Relaxed structures: Sc5PS4

One point defect at a time was put into Sc5PS4: S vacancy (site 2 of 2); Sc vacancy (site 3 of 3); S interstitial. The perfect cell has 30 atoms. Its lattice was held, and the atoms relaxed.

Sc5PS4 (Immm), relaxed in PBEsol:
{"group": "Immm", "cell": {"a": 3.658, "b": 5.168, "c": 18.266}, "sites": [["P", "2d", 0, 0.5, 0], ["S", "4j", 0, 0.5, 0.2002], ["S", "4j", 0, 0.5, 0.3993], ["Sc", "2a", 0, 0, 0], ["Sc", "4i", 0, 0, 0.2004], ["Sc", "4i", 0, 0, 0.4014]]}

A neutral S vacancy (site 2 of 2) in Sc5PS4 (Immm), 30-atom cell, relaxed in r2SCAN:
29
Lattice="3.7021 5.2298 0 7.4041 -5.2298 0 -1.851 -2.6149 -9.2507" pbc="T T T"
Sc 1.851 -2.615 -9.249
Sc 3.734 -5.227 -7.431
Sc 7.372 -5.233 -7.431
S -0.005 -2.614 -7.374
S 3.707 -2.616 -7.374
S 7.404 -2.615 -7.364
Sc 3.702 0 -7.446
S 5.553 -5.23 -5.54
Sc 1.851 -2.615 -5.505
Sc 5.537 -2.644 -5.548
Sc 9.271 -2.586 -5.548
S 1.841 0.017 -5.539
S 5.563 -0.017 -5.539
S 3.716 -2.605 -3.702
Sc -0.026 -0.058 -3.711
Sc 3.702 0 -3.706
Sc 7.43 0.058 -3.711
S 3.688 2.605 -3.702
S 1.841 0.015 -1.877
S 5.563 -0.015 -1.877
S 9.255 0 -1.879
Sc 5.515 -2.633 -1.807
Sc 1.889 2.633 -1.807
Sc 5.553 2.615 -1.838
P 3.708 -2.616 0
P 7.404 -2.615 -0.031
Sc 7.426 -0.007 -0.01
Sc 11.084 0.007 -0.01
P 3.696 2.616 0

A neutral S vacancy (site 2 of 2) in Sc5PS4 (Immm), 30-atom cell, relaxed in PBEsol:
29
Lattice="3.6579 5.168 0 7.3159 -5.168 0 -1.829 -2.584 -9.1332" pbc="T T T"
P 1.834 -5.17 -9.132
Sc 1.829 -2.584 -9.129
P 1.824 0.002 -9.132
Sc 3.688 -5.167 -7.319
Sc 7.286 -5.169 -7.319
S -0.001 -2.583 -7.29
S 3.659 -2.585 -7.29
S 7.316 -2.584 -7.271
Sc 3.658 0 -7.332
S 5.487 -5.168 -5.465
Sc 5.453 -2.612 -5.497
S 1.817 0.019 -5.466
S 5.499 -0.019 -5.466
Sc 1.863 2.612 -5.497
Sc 1.829 -2.584 -5.442
S 3.674 -2.569 -3.655
Sc -0.024 -0.077 -3.662
Sc 3.658 0 -3.657
Sc 7.34 0.077 -3.662
S 3.642 2.569 -3.655
S 9.145 0 -1.853
Sc 5.447 -2.601 -1.79
S 1.818 0.016 -1.849
S 5.497 -0.016 -1.849
Sc 1.869 2.601 -1.79
Sc 5.487 2.584 -1.828
P 7.316 -2.584 -0.029
Sc 7.338 -0.007 -0.009
Sc 10.952 0.007 -0.009

A neutral Sc vacancy (site 3 of 3) in Sc5PS4 (Immm), 30-atom cell, relaxed in r2SCAN:
29
Lattice="3.7021 5.2298 0 7.4041 -5.2298 0 -1.851 -2.6149 -9.2507" pbc="T T T"
Sc 3.702 -5.23 -7.473
Sc 7.404 -5.224 -7.432
S 0 -2.615 -7.401
S 3.71 -2.616 -7.379
S 7.396 -2.614 -7.379
Sc 3.702 -0.006 -7.432
Sc 1.833 -2.628 -5.562
Sc 1.869 2.628 -5.562
S 5.544 -5.229 -5.54
Sc 5.553 -2.615 -5.516
S 1.851 0 -5.529
S 5.562 -0.001 -5.54
Sc 7.381 -5.209 -3.686
S 3.678 -2.621 -3.727
S 7.428 -2.609 -3.727
Sc 3.725 -0.021 -3.686
Sc 7.404 0 -3.657
S 3.702 2.615 -3.695
S 1.851 0 -1.865
S 5.552 0.015 -1.871
S 9.256 -0.015 -1.871
Sc 9.213 -2.626 -1.789
Sc 5.595 2.626 -1.789
Sc 7.385 -5.207 -0.011
P 3.715 -2.622 -0.004
P 7.391 -2.608 -0.004
Sc 3.721 -0.023 -0.011
Sc 7.404 0 -0.045
P 3.702 2.615 -0.001

A neutral Sc vacancy (site 3 of 3) in Sc5PS4 (Immm), 30-atom cell, relaxed in PBEsol:
29
Lattice="3.6579 5.168 0 7.3159 -5.168 0 -1.829 -2.584 -9.1332" pbc="T T T"
Sc 3.658 -5.168 -7.357
Sc 7.307 -5.165 -7.332
S 0 -2.584 -7.308
S 3.666 -2.584 -7.289
S 7.308 -2.584 -7.289
Sc 3.667 -0.003 -7.332
S 5.478 -5.169 -5.47
Sc 1.818 -2.592 -5.487
Sc 5.487 -2.584 -5.454
S 1.829 0 -5.467
S 5.495 0.001 -5.47
Sc 1.84 2.592 -5.487
S 3.653 -2.589 -3.661
S 7.32 -2.579 -3.661
Sc 7.3 -5.151 -3.641
Sc 3.674 -0.017 -3.641
Sc 7.316 0 -3.616
S 3.658 2.584 -3.646
Sc 9.109 -2.586 -1.781
S 1.829 0 -1.836
S 5.484 -0.011 -1.844
S 9.147 0.011 -1.844
Sc 5.523 2.586 -1.781
Sc 7.301 -5.148 -0.008
P 3.694 -2.591 -0.026
P 7.28 -2.577 -0.026
Sc 3.673 -0.02 -0.008
Sc 7.316 0 -0.035
P 3.658 2.584 -0.001

A neutral S interstitial in Sc5PS4 (Immm), 30-atom cell, relaxed in r2SCAN:
31
Lattice="3.7021 5.2298 0 7.4041 -5.2298 0 -1.851 -2.6149 -9.2507" pbc="T T T"
Sc 3.642 -5.132 -7.531
S 5.641 -3.822 -7.536
Sc 0.085 -0.075 -7.466
S -0.003 -2.614 -7.366
Sc 3.687 0.039 -7.444
S 3.353 -2.44 -7.317
S 7.812 -2.344 -7.233
S 5.549 -0.006 -5.577
Sc 5.574 -2.576 -5.507
S 1.827 -0.001 -5.52
Sc 1.769 -2.638 -5.441
Sc 1.96 2.592 -5.386
S 5.609 -5.348 -5.238
S 3.696 -2.634 -3.726
S 7.394 -2.649 -3.693
Sc 3.691 -0.015 -3.721
Sc 7.327 -0.026 -3.687
Sc 0.067 -0.057 -3.611
S 3.729 2.575 -3.615
S 1.88 -0.029 -1.859
S 5.478 -0.018 -1.919
S 9.254 -0.034 -1.876
Sc 5.502 -2.644 -1.841
Sc 1.88 2.584 -1.829
Sc 5.541 2.602 -1.824
Sc 7.321 0.044 -0.281
P 7.385 -2.755 -0.231
Sc 3.671 -0.013 -0.063
Sc 0.025 -0.016 -0.029
P 3.709 2.62 -0.019
P 7.367 2.604 -0.022

A neutral S interstitial in Sc5PS4 (Immm), 30-atom cell, relaxed in PBEsol:
31
Lattice="3.6579 5.168 0 7.3159 -5.168 0 -1.829 -2.584 -9.1332" pbc="T T T"
S 5.561 -3.822 -7.463
Sc 3.561 -5.095 -7.399
S -0.002 -2.582 -7.279
Sc 0.113 -0.077 -7.339
Sc 3.647 0.045 -7.33
S 3.35 -2.419 -7.235
S 7.684 -2.36 -7.157
S 5.476 -0.008 -5.493
Sc 1.751 -2.608 -5.382
Sc 5.5 -2.554 -5.443
S 1.821 -0.01 -5.446
Sc 1.938 2.553 -5.326
S 5.534 -5.284 -5.202
S 3.654 -2.603 -3.678
Sc 3.644 -0.014 -3.669
S 7.307 -2.617 -3.647
Sc 0.065 -0.053 -3.575
Sc 7.247 -0.026 -3.638
S 3.683 2.549 -3.57
S 5.412 -0.01 -1.89
S 9.148 -0.025 -1.855
Sc 5.445 -2.601 -1.827
S 1.856 -0.02 -1.831
Sc 1.85 2.56 -1.813
Sc 5.48 2.578 -1.818
Sc 7.233 0.073 -0.267
P 7.295 -2.705 -0.2
Sc 3.629 -0.002 -0.055
Sc 0.027 -0.013 -0.033
P 3.673 2.591 -0.021
P 7.276 2.594 -0.026
